Relaxed structures: ZnSnP2

In ZnSnP2, one Zn atom in 8 was replaced by Ti or Mo. All runs used one cell of 32 atoms, in which the atoms and the lattice relaxed.

Ti substituting for Zn in ZnSnP2 (I-42d), 1 in 8, spin-polarized, relaxed in r2SCAN (VASP):
{"group": "I-4", "cell": {"a": 8.021, "c": 22.709}, "sites": [["P", "8g", 0.0099, 0.2618, 0.8127], ["P", "8g", 0.0104, 0.7611, 0.5625], ["P", "8g", 0.0111, 0.7557, 0.0647], ["P", "8g", 0.012, 0.2587, 0.3113], ["Sn", "4e", 0, 0, 0.2486], ["Sn", "4f", 0, 0.5, 0.5002], ["Sn", "8g", 0.2473, 0.752, 0.374], ["Ti", "2a", 0, 0, 0], ["Zn", "2b", 0, 0, 0.5], ["Zn", "2c", 0, 0.5, 0.25], ["Zn", "2d", 0, 0.5, 0.75], ["Zn", "8g", 0.2465, 0.7506, 0.626]]}

Ti substituting for Zn in ZnSnP2 (I-42d), 1 in 8, spin-polarized, relaxed in PBEsol (VASP):
{"group": "I-4", "cell": {"a": 7.979, "c": 22.635}, "sites": [["P", "8g", 0.0114, 0.7628, 0.5626], ["P", "8g", 0.0117, 0.2629, 0.8125], ["P", "8g", 0.0131, 0.2607, 0.3116], ["P", "8g", 0.0133, 0.7604, 0.0642], ["Sn", "4e", 0, 0, 0.249], ["Sn", "4f", 0, 0.5, 0.5004], ["Sn", "8g", 0.2484, 0.2486, 0.6259], ["Ti", "2a", 0, 0, 0], ["Zn", "2b", 0, 0, 0.5], ["Zn", "2c", 0, 0.5, 0.25], ["Zn", "2d", 0, 0.5, 0.75], ["Zn", "8g", 0.2457, 0.7503, 0.626]]}

Mo substituting for Zn in ZnSnP2 (I-42d), 1 in 8, relaxed in r2SCAN (VASP):
{"group": "I-4", "cell": {"a": 8.002, "c": 22.663}, "sites": [["Mo", "2a", 0, 0, 0], ["P", "8g", 0.0098, 0.7613, 0.5629], ["P", "8g", 0.0102, 0.2609, 0.8121], ["P", "8g", 0.0128, 0.2612, 0.3123], ["P", "8g", 0.0134, 0.7668, 0.0616], ["Sn", "4e", 0, 0, 0.2501], ["Sn", "4f", 0, 0.5, 0.501], ["Sn", "8g", 0.2491, 0.7496, 0.3745], ["Zn", "2b", 0, 0, 0.5], ["Zn", "2c", 0, 0.5, 0.25], ["Zn", "2d", 0, 0.5, 0.75], ["Zn", "8g", 0.2467, 0.748, 0.6257]]}

Mo substituting for Zn in ZnSnP2 (I-42d), 1 in 8, relaxed in PBEsol (VASP):
{"group": "I-4", "cell": {"a": 7.969, "c": 22.575}, "sites": [["Mo", "2a", 0, 0, 0], ["P", "8g", 0.0104, 0.7626, 0.5629], ["P", "8g", 0.0115, 0.262, 0.812], ["P", "8g", 0.0143, 0.2627, 0.3124], ["P", "8g", 0.0158, 0.7688, 0.0615], ["Sn", "4e", 0, 0, 0.2502], ["Sn", "4f", 0, 0.5, 0.5009], ["Sn", "8g", 0.2487, 0.2507, 0.1254], ["Zn", "2b", 0, 0, 0.5], ["Zn", "2c", 0, 0.5, 0.25], ["Zn", "2d", 0, 0.5, 0.75], ["Zn", "8g", 0.2457, 0.7478, 0.6257]]}
